Relaxed structures: Nb4Cr4CN3

In Nb4Cr4CN3, one N atom in 6 (site 2 of 2) was replaced by O, S or Cl. All runs used one cell of 24 atoms, in which the atoms and the lattice relaxed.

Nb4Cr4CN3 (Amm2), relaxed in HSE06:
{"group": "Amm2", "cell": {"a": 2.998, "b": 6.003, "c": 14.643}, "sites": [["C", "2b", 0.5, 0, 0.07], ["Cr", "2b", 0.5, 0, 0.21], ["Cr", "2b", 0.5, 0, 0.7083], ["Cr", "4d", 0, 0.2494, 0.7914], ["N", "2b", 0.5, 0, 0.5673], ["N", "4d", 0, 0.248, 0.4302], ["Nb", "2b", 0.5, 0, 0.4106], ["Nb", "2b", 0.5, 0, 0.9138], ["Nb", "4d", 0, 0.248, 0.0884]]}

O substituting for N (site 2 of 2) in Nb4Cr4CN3 (Amm2), 1 in 6, relaxed in r2SCAN:
24
Lattice="-6.04 0 0 0 -6.0527 0 3.02 3.0264 7.3688" pbc="T T T"
O -4.53 -3.026 0.973
N -1.51 -3.026 1.015
C -4.53 0 1.041
C -1.51 0 1.026
Nb -2.988 -4.585 1.309
Nb -0.032 -4.585 1.309
Nb -2.988 -1.468 1.309
Nb -0.032 -1.468 1.309
Cr -4.53 -3.026 3.054
Cr -1.51 -3.026 3.064
Cr -4.53 0 3.087
Cr -1.51 0 3.085
Cr -3.027 -1.526 4.306
Cr 0.007 -1.526 4.306
Cr -3.027 1.526 4.306
Cr 0.007 1.526 4.306
Nb -1.51 0 5.984
Nb -1.51 -3.026 6.115
Nb 1.51 -3.026 6.081
Nb 1.51 0 6.064
N -3.013 -1.493 6.344
N -0.007 -1.493 6.344
N -3.013 1.493 6.344
N -0.007 1.493 6.344

O substituting for N (site 2 of 2) in Nb4Cr4CN3 (Amm2), 1 in 6, relaxed in PBEsol:
24
Lattice="-6.0215 0 0 0 -6.0331 0 3.0108 3.0166 7.2789" pbc="T T T"
O -4.516 -3.017 0.976
N -1.505 -3.017 1.012
C -4.516 0 1.037
C -1.505 0 1.024
Nb -2.98 -4.567 1.267
Nb -0.031 -4.567 1.267
Nb -2.98 -1.466 1.267
Nb -0.031 -1.466 1.267
Cr -4.516 -3.017 3.014
Cr -1.505 -3.017 3.02
Cr -4.516 0 3.045
Cr -1.505 0 3.046
Cr -3.02 -1.524 4.256
Cr 0.009 -1.524 4.256
Cr -3.02 1.524 4.256
Cr 0.009 1.524 4.256
Nb -1.505 0 5.93
Nb 1.505 -3.017 6.038
Nb 1.505 0 6.017
Nb -1.505 -3.017 6.067
N -3.003 -1.49 6.257
N -0.008 -1.49 6.257
N -3.003 1.49 6.257
N -0.008 1.49 6.257

O substituting for N (site 2 of 2) in Nb4Cr4CN3 (Amm2), 1 in 6, relaxed in HSE06:
24
Lattice="-5.9905 0 0 0 -6.0082 0 2.9953 3.0041 7.3386" pbc="T T T"
O -4.493 -3.004 0.956
N -1.498 -3.004 1.001
C -4.493 0 1.036
C -1.498 0 1.019
Nb -2.963 -4.549 1.305
Nb -0.033 -4.549 1.305
Nb -2.963 -1.459 1.305
Nb -0.033 -1.459 1.305
Cr -4.493 -3.004 3.048
Cr -1.498 -3.004 3.062
Cr -4.493 0 3.085
Cr -1.498 0 3.077
Cr -3.001 -1.509 4.281
Cr 0.006 -1.509 4.281
Cr -3.001 1.509 4.281
Cr 0.006 1.509 4.281
Nb -1.498 0 5.956
Nb 1.498 0 6.04
Nb -1.498 -3.004 6.09
Nb 1.498 -3.004 6.051
N -2.988 -1.482 6.325
N -0.008 -1.482 6.325
N -2.988 1.482 6.325
N -0.008 1.482 6.325

S substituting for N (site 2 of 2) in Nb4Cr4CN3 (Amm2), 1 in 6, relaxed in r2SCAN:
24
Lattice="-6.131 0 0 0 -6.1455 0 3.0655 3.0728 7.457" pbc="T T T"
S -4.598 -3.073 0.932
C -1.533 0 0.994
N -1.533 -3.073 1.074
C -4.598 0 1.103
Nb -2.969 -4.713 1.366
Nb -0.097 -4.713 1.366
Nb -2.969 -1.433 1.366
Nb -0.097 -1.433 1.366
Cr -1.533 -3.073 3.132
Cr -1.533 0 3.108
Cr -4.598 -3.073 3.191
Cr -4.598 0 3.152
Cr -3.084 -1.561 4.353
Cr 0.018 -1.561 4.353
Cr -3.084 1.561 4.353
Cr 0.018 1.561 4.353
Nb -1.533 0 5.953
Nb 1.533 -3.073 6.131
Nb 1.533 0 6.149
Nb -1.533 -3.073 6.202
N -3.064 -1.523 6.372
N -0.002 -1.523 6.372
N -3.064 1.523 6.372
N -0.002 1.523 6.372

S substituting for N (site 2 of 2) in Nb4Cr4CN3 (Amm2), 1 in 6, relaxed in PBEsol:
24
Lattice="-6.1159 0 0 0 -6.1282 0 3.0579 3.0641 7.343" pbc="T T T"
S -4.587 -3.064 0.942
C -1.529 0 0.985
N -1.529 -3.064 1.063
C -4.587 0 1.088
Nb -2.962 -4.697 1.303
Nb -0.096 -4.697 1.303
Nb -2.962 -1.431 1.303
Nb -0.096 -1.431 1.303
Cr -4.587 -3.064 3.147
Cr -1.529 -3.064 3.074
Cr -4.587 0 3.095
Cr -1.529 0 3.056
Cr -3.076 -1.558 4.29
Cr 0.019 -1.558 4.29
Cr -3.076 1.558 4.29
Cr 0.019 1.558 4.29
Nb -1.529 0 5.88
Nb -1.529 -3.064 6.142
Nb 1.529 -3.064 6.07
Nb 1.529 0 6.088
N -3.054 -1.518 6.279
N -0.004 -1.518 6.279
N -3.054 1.518 6.279
N -0.004 1.518 6.279

S substituting for N (site 2 of 2) in Nb4Cr4CN3 (Amm2), 1 in 6, relaxed in HSE06:
24
Lattice="-6.0824 0 0 0 -6.0956 0 3.0412 3.0478 7.4247" pbc="T T T"
S -4.562 -3.048 0.92
C -1.521 0 0.987
N -1.521 -3.048 1.052
C -4.562 0 1.098
Nb -2.942 -4.675 1.358
Nb -0.1 -4.675 1.358
Nb -2.942 -1.421 1.358
Nb -0.1 -1.421 1.358
Cr -1.521 -3.048 3.126
Cr -4.562 0 3.149
Cr -1.521 0 3.1
Cr -4.562 -3.048 3.176
Cr -3.06 -1.545 4.326
Cr 0.019 -1.545 4.326
Cr -3.06 1.545 4.326
Cr 0.019 1.545 4.326
Nb -1.521 0 5.922
Nb 1.521 -3.048 6.099
Nb 1.521 0 6.128
Nb -1.521 -3.048 6.179
N -3.038 -1.509 6.356
N -0.004 -1.509 6.356
N -3.038 1.509 6.356
N -0.004 1.509 6.356

Cl substituting for N (site 2 of 2) in Nb4Cr4CN3 (Amm2), 1 in 6, relaxed in r2SCAN:
24
Lattice="-6.1211 0 0 0 -6.136 0 3.0606 3.068 7.4883" pbc="T T T"
Cl -4.591 -3.068 0.853
C -1.53 0 1.005
N -1.53 -3.068 1.087
C -4.591 0 1.11
Nb -2.954 -4.715 1.392
Nb -0.106 -4.715 1.392
Nb -2.954 -1.421 1.392
Nb -0.106 -1.421 1.392
Cr -1.53 -3.068 3.147
Cr -1.53 0 3.116
Cr -4.591 -3.068 3.22
Cr -4.591 0 3.165
Cr -3.087 -1.568 4.373
Cr 0.027 -1.568 4.373
Cr -3.087 1.568 4.373
Cr 0.027 1.568 4.373
Nb -1.53 0 5.901
Nb -1.53 -3.068 6.232
Nb 1.53 -3.068 6.154
Nb 1.53 0 6.172
N -3.053 -1.513 6.408
N -0.008 -1.513 6.408
N -3.053 1.513 6.408
N -0.008 1.513 6.408

Cl substituting for N (site 2 of 2) in Nb4Cr4CN3 (Amm2), 1 in 6, relaxed in PBEsol:
24
Lattice="-6.103 0 0 0 -6.1127 0 3.0515 3.0563 7.3775" pbc="T T T"
Cl -4.577 -3.056 0.846
C -1.526 0 0.999
N -1.526 -3.056 1.072
C -4.577 0 1.095
Nb -2.95 -4.691 1.338
Nb -0.101 -4.691 1.338
Nb -2.95 -1.422 1.338
Nb -0.101 -1.422 1.338
Cr -1.526 -3.056 3.089
Cr -4.577 0 3.109
Cr -1.526 0 3.067
Cr -4.577 -3.056 3.176
Cr -3.084 -1.568 4.312
Cr 0.032 -1.568 4.312
Cr -3.084 1.568 4.312
Cr 0.032 1.568 4.312
Nb -1.526 0 5.817
Nb 1.526 -3.056 6.097
Nb 1.526 0 6.114
Nb -1.526 -3.056 6.173
N -3.042 -1.507 6.318
N -0.01 -1.507 6.318
N -3.042 1.507 6.318
N -0.01 1.507 6.318

Cl substituting for N (site 2 of 2) in Nb4Cr4CN3 (Amm2), 1 in 6, relaxed in HSE06:
24
Lattice="-6.0733 0 0 0 -6.0861 0 3.0367 3.0431 7.4557" pbc="T T T"
Cl -4.555 -3.043 0.847
C -1.518 0 0.996
N -1.518 -3.043 1.068
C -4.555 0 1.102
Nb -2.929 -4.676 1.383
Nb -0.108 -4.676 1.383
Nb -2.929 -1.41 1.383
Nb -0.108 -1.41 1.383
Cr -1.518 -3.043 3.142
Cr -1.518 0 3.104
Cr -4.555 -3.043 3.19
Cr -4.555 0 3.16
Cr -3.061 -1.55 4.348
Cr 0.024 -1.55 4.348
Cr -3.061 1.55 4.348
Cr 0.024 1.55 4.348
Nb -1.518 0 5.876
Nb 1.518 -3.043 6.119
Nb -1.518 -3.043 6.208
Nb 1.518 0 6.151
N -3.027 -1.499 6.396
N -0.01 -1.499 6.396
N -3.027 1.499 6.396
N -0.01 1.499 6.396
